Relaxed structures: MgAg2SnTe4

In MgAg2SnTe4, every Ag atom was replaced by Li, Na or Au. Each began in the structure of MgAg2SnTe4, and the atoms and the lattice relaxed within its symmetry.

MgAg2SnTe4 (I-4), relaxed in PBEsol (our DFT code):
{"group": "I-4", "cell": {"a": 6.407, "c": 12.715}, "sites": [["Ag", "2a", 0, 0, 0], ["Ag", "2d", 0, 0.5, 0.75], ["Mg", "2b", 0, 0, 0.5], ["Sn", "2c", 0, 0.5, 0.25], ["Te", "8g", 0.2446, 0.7514, 0.876]]}

MgAg2SnTe4 (I-4), relaxed in rev-vdW-DF2 (VASP):
{"group": "I-4", "cell": {"a": 6.482, "c": 12.799}, "sites": [["Ag", "2a", 0, 0, 0], ["Ag", "2d", 0, 0.5, 0.75], ["Mg", "2b", 0, 0, 0.5], ["Sn", "2c", 0, 0.5, 0.25], ["Te", "8g", 0.2472, 0.7504, 0.8765]]}

MgAg2SnTe4 (I-4), relaxed in HISS+SOC (our DFT code):
{"group": "I-4", "cell": {"a": 6.486, "c": 12.728}, "sites": [["Ag", "2a", 0, 0, 0], ["Ag", "2d", 0, 0.5, 0.75], ["Mg", "2b", 0, 0, 0.5], ["Sn", "2c", 0, 0.5, 0.25], ["Te", "8g", 0.2452, 0.7458, 0.3749]]}

MgAg2SnTe4 (I-4), relaxed in LDA (SIESTA):
{"group": "I-4", "cell": {"a": 6.377, "c": 12.682}, "sites": [["Ag", "2a", 0, 0, 0], ["Ag", "2d", 0, 0.5, 0.75], ["Mg", "2b", 0, 0, 0.5], ["Sn", "2c", 0, 0.5, 0.25], ["Te", "8g", 0.2435, 0.7501, 0.8764]]}

MgLi2SnTe4 (I-4), relaxed in rev-vdW-DF2 (VASP):
{"group": "I-4", "cell": {"a": 6.479, "c": 12.53}, "sites": [["Li", "2a", 0, 0, 0], ["Li", "2d", 0, 0.5, 0.75], ["Mg", "2b", 0, 0, 0.5], ["Sn", "2c", 0, 0.5, 0.25], ["Te", "8g", 0.2453, 0.7542, 0.8774]]}

MgLi2SnTe4 (I-4), relaxed in HISS+SOC (our DFT code):
{"group": "I-4", "cell": {"a": 6.471, "c": 12.483}, "sites": [["Li", "2a", 0, 0, 0], ["Li", "2d", 0, 0.5, 0.75], ["Mg", "2b", 0, 0, 0.5], ["Sn", "2c", 0, 0.5, 0.25], ["Te", "8g", 0.2428, 0.2512, 0.1242]]}

MgNa2SnTe4 (I-4), relaxed in rev-vdW-DF2 (VASP):
{"group": "I-4", "cell": {"a": 7.423, "c": 10.672}, "sites": [["Mg", "2b", 0, 0, 0.5], ["Na", "2a", 0, 0, 0], ["Na", "2d", 0, 0.5, 0.75], ["Sn", "2c", 0, 0.5, 0.25], ["Te", "8g", 0.2128, 0.7409, 0.3845]]}

MgNa2SnTe4 (I-4), relaxed in HISS+SOC (our DFT code) (doubtful: it relaxed to a cell whose proportions differ from the given one's by over 8%):
{"group": "I-4", "cell": {"a": 7.235, "c": 11.479}, "sites": [["Mg", "2b", 0, 0, 0.5], ["Na", "2a", 0, 0, 0], ["Na", "2d", 0, 0.5, 0.75], ["Sn", "2c", 0, 0.5, 0.25], ["Te", "8g", 0.2083, 0.7397, 0.3794]]}

MgAu2SnTe4 (I-4), relaxed in PBEsol (our DFT code):
{"group": "I-4", "cell": {"a": 6.358, "c": 12.766}, "sites": [["Au", "2a", 0, 0, 0], ["Au", "2d", 0, 0.5, 0.75], ["Mg", "2b", 0, 0, 0.5], ["Sn", "2c", 0, 0.5, 0.25], ["Te", "8g", 0.2371, 0.7497, 0.8761]]}

MgAu2SnTe4 (I-4), relaxed in rev-vdW-DF2 (VASP):
{"group": "I-4", "cell": {"a": 6.422, "c": 12.868}, "sites": [["Au", "2a", 0, 0, 0], ["Au", "2d", 0, 0.5, 0.75], ["Mg", "2b", 0, 0, 0.5], ["Sn", "2c", 0, 0.5, 0.25], ["Te", "8g", 0.2393, 0.7486, 0.8766]]}

MgAu2SnTe4 (I-4), relaxed in HSE06 (VASP):
{"group": "I-4", "cell": {"a": 6.381, "c": 12.849}, "sites": [["Au", "2a", 0, 0, 0], ["Au", "2d", 0, 0.5, 0.75], ["Mg", "2b", 0, 0, 0.5], ["Sn", "2c", 0, 0.5, 0.25], ["Te", "8g", 0.2438, 0.7516, 0.8753]]}

MgAu2SnTe4 (I-4), relaxed in HISS+SOC (our DFT code):
{"group": "I-4", "cell": {"a": 6.343, "c": 12.804}, "sites": [["Au", "2a", 0, 0, 0], ["Au", "2d", 0, 0.5, 0.75], ["Mg", "2b", 0, 0, 0.5], ["Sn", "2c", 0, 0.5, 0.25], ["Te", "8g", 0.2434, 0.7523, 0.8749]]}

MgAu2SnTe4 (I-4), relaxed in LDA (SIESTA):
{"group": "I-4", "cell": {"a": 6.348, "c": 12.788}, "sites": [["Au", "2a", 0, 0, 0], ["Au", "2d", 0, 0.5, 0.75], ["Mg", "2b", 0, 0, 0.5], ["Sn", "2c", 0, 0.5, 0.25], ["Te", "8g", 0.2392, 0.7487, 0.8764]]}

MgNa2SnTe4 (I-4), held on the lattice of MgAg2SnTe4, relaxed in PBEsol (our DFT code):
{"group": "I-4", "cell": {"a": 6.407, "c": 12.715}, "sites": [["Mg", "2b", 0, 0, 0.5], ["Na", "2a", 0, 0, 0], ["Na", "2d", 0, 0.5, 0.75], ["Sn", "2c", 0, 0.5, 0.25], ["Te", "8g", 0.2291, 0.7485, 0.3766]]}

MgNa2SnTe4 (I-4), held on the lattice of MgAg2SnTe4, relaxed in rev-vdW-DF2 (VASP):
{"group": "I-4", "cell": {"a": 6.482, "c": 12.799}, "sites": [["Mg", "2b", 0, 0, 0.5], ["Na", "2a", 0, 0, 0], ["Na", "2d", 0, 0.5, 0.75], ["Sn", "2c", 0, 0.5, 0.25], ["Te", "8g", 0.2298, 0.749, 0.3769]]}

MgNa2SnTe4 (I-4), held on the lattice of MgAg2SnTe4, relaxed in r2SCAN (VASP):
{"group": "I-4", "cell": {"a": 6.487, "c": 12.759}, "sites": [["Mg", "2b", 0, 0, 0.5], ["Na", "2a", 0, 0, 0], ["Na", "2d", 0, 0.5, 0.75], ["Sn", "2c", 0, 0.5, 0.25], ["Te", "8g", 0.2271, 0.748, 0.3763]]}

MgNa2SnTe4 (I-4), held on the lattice of MgAg2SnTe4, relaxed in HSE06 (VASP):
{"group": "I-4", "cell": {"a": 6.501, "c": 12.763}, "sites": [["Mg", "2b", 0, 0, 0.5], ["Na", "2a", 0, 0, 0], ["Na", "2d", 0, 0.5, 0.75], ["Sn", "2c", 0, 0.5, 0.25], ["Te", "8g", 0.2251, 0.7473, 0.3759]]}

MgNa2SnTe4 (I-4), held on the lattice of MgAg2SnTe4, relaxed in HISS+SOC (our DFT code):
{"group": "I-4", "cell": {"a": 6.486, "c": 12.727}, "sites": [["Mg", "2b", 0, 0, 0.5], ["Na", "2a", 0, 0, 0], ["Na", "2d", 0, 0.5, 0.75], ["Sn", "2c", 0, 0.5, 0.25], ["Te", "8g", 0.2245, 0.7466, 0.3756]]}
